Relaxed structures: MoPd2Si3

Films of MoPd2Si3 were cut with (010) or (110) faces. Each has the bulk's composition, and bare surfaces. Indices refer to the conventional cell of the ordered crystal (Pmc21). The in-plane lattice was held at the bulk's, and all atoms relaxed.

MoPd2Si3 (Pmc21), relaxed in PBEsol (VASP):
{"group": "Pmc2_1", "cell": {"a": 3.427, "b": 9.167, "c": 5.484}, "sites": [["Mo", "2a", 0, 0.1056, 0.9997], ["Pd", "2a", 0, 0.213, 0.4989], ["Pd", "2b", 0.5, 0.4633, 0.5151], ["Si", "2a", 0, 0.3743, 0.8429], ["Si", "2b", 0.5, 0.0613, 0.6779], ["Si", "2b", 0.5, 0.2808, 0.1827]]}

The (010) surface of MoPd2Si3 (Pmc21), 18.3 Å film, relaxed in r2SCAN (VASP):
24
Lattice="5.5246 0 0 0 3.425 0 0 0 30.2107" pbc="T T F"
Si 3.858 1.712 6.615
Mo 0.006 0 6.932
Pd 2.739 0 7.82
Si 0.987 1.712 8.436
Si 4.678 0 9.265
Pd 2.818 1.712 10.164
Pd 0.06 1.712 10.789
Si 1.884 0 11.653
Si 3.752 1.712 12.497
Pd 5.516 0 13.134
Mo 2.751 0 14.124
Si 0.974 1.712 14.546
Si 3.736 1.712 15.665
Mo 5.513 0 16.087
Pd 2.754 0 17.076
Si 0.99 1.712 17.714
Si 4.646 0 18.558
Pd 2.823 1.712 19.421
Pd 0.056 1.712 20.047
Si 1.915 0 20.946
Si 3.749 1.712 21.775
Pd 5.501 0 22.391
Mo 2.769 0 23.278
Si 1.096 1.712 23.595

The (010) surface of MoPd2Si3 (Pmc21), 18.3 Å film, relaxed in PBEsol (VASP):
24
Lattice="5.4839 0 0 0 3.4273 0 0 0 30.2107" pbc="T T F"
Si 3.822 1.714 6.7
Mo 0.007 0 7.011
Pd 2.706 0 7.879
Si 0.983 1.714 8.496
Si 4.631 0 9.338
Pd 2.816 1.714 10.185
Pd 0.077 1.714 10.852
Si 1.863 0 11.667
Si 3.733 1.714 12.525
Pd 5.467 0 13.159
Mo 2.73 0 14.129
Si 0.966 1.714 14.549
Si 3.708 1.714 15.661
Mo 5.472 0 16.081
Pd 2.725 0 17.052
Si 0.992 1.714 17.686
Si 4.605 0 18.543
Pd 2.819 1.714 19.358
Pd 0.074 1.714 20.026
Si 1.889 0 20.873
Si 3.725 1.714 21.715
Pd 5.448 0 22.331
Mo 2.749 0 23.2
Si 1.08 1.714 23.511

The (110) surface of MoPd2Si3 (Pmc21), 9.6 Å film, relaxed in r2SCAN (VASP):
36
Lattice="5.5246 0 0 0 9.8672 0 0 0 22.2375" pbc="T T F"
Si 4.32 0.936 6.284
Si 1.816 4.386 7.08
Pd 5.45 3.007 7.256
Si 0.94 8.096 7.484
Mo 2.74 2.168 7.635
Pd 2.768 6.479 7.912
Pd 0.069 5.845 7.999
Mo 5.491 0.338 8.294
Si 3.787 4.249 8.528
Pd 2.724 9.268 8.515
Si 4.563 7.844 9.039
Si 0.995 2.294 9.324
Si 3.702 1.284 9.715
Si 1.878 5.632 9.982
Pd 5.504 4.258 10.44
Si 1.019 9.256 10.403
Mo 2.757 3.359 10.787
Pd 2.798 7.654 11.026
Pd 0.036 7.053 11.211
Mo 5.519 1.481 11.451
Pd 2.742 0.582 11.797
Si 3.781 5.452 11.835
Si 4.64 9.075 12.255
Si 0.94 3.556 12.522
Si 3.758 2.546 12.913
Si 1.801 6.863 13.199
Si 1.025 0.591 13.71
Pd 5.486 5.44 13.723
Mo 2.729 4.503 13.943
Pd 2.831 8.863 14.239
Pd 0.006 8.229 14.326
Mo 5.502 2.672 14.602
Si 3.702 6.612 14.753
Pd 2.688 1.833 14.981
Si 4.578 0.454 15.157
Si 1.558 3.905 15.953

The (110) surface of MoPd2Si3 (Pmc21), 9.6 Å film, relaxed in PBEsol (VASP):
36
Lattice="5.4839 0 0 0 9.7871 0 0 0 22.2375" pbc="T T F"
Si 4.237 0.818 6.309
Si 1.79 4.317 7.09
Pd 5.387 2.923 7.226
Si 0.942 7.998 7.465
Mo 2.699 2.104 7.643
Pd 2.765 6.408 7.905
Pd 0.074 5.764 8.006
Mo 5.473 0.309 8.298
Si 3.774 4.178 8.535
Pd 2.722 9.179 8.49
Si 4.538 7.753 9.066
Si 0.965 2.293 9.322
Si 3.682 1.254 9.72
Si 1.86 5.592 9.972
Pd 5.454 4.222 10.439
Si 1.025 9.18 10.399
Mo 2.735 3.327 10.782
Pd 2.806 7.61 11.006
Pd 0.064 6.978 11.232
Mo 5.477 1.474 11.455
Pd 2.712 0.579 11.798
Si 3.767 5.408 11.839
Si 4.602 8.996 12.266
Si 0.94 3.547 12.518
Si 3.707 2.508 12.916
Si 1.796 6.835 13.172
Si 1.032 0.623 13.703
Pd 5.464 5.409 13.747
Mo 2.731 4.492 13.939
Pd 2.816 8.824 14.232
Pd 0.023 8.18 14.333
Mo 5.441 2.697 14.594
Si 3.684 6.591 14.772
Pd 2.645 1.878 15.012
Si 4.532 0.484 15.148
Si 1.495 3.983 15.929
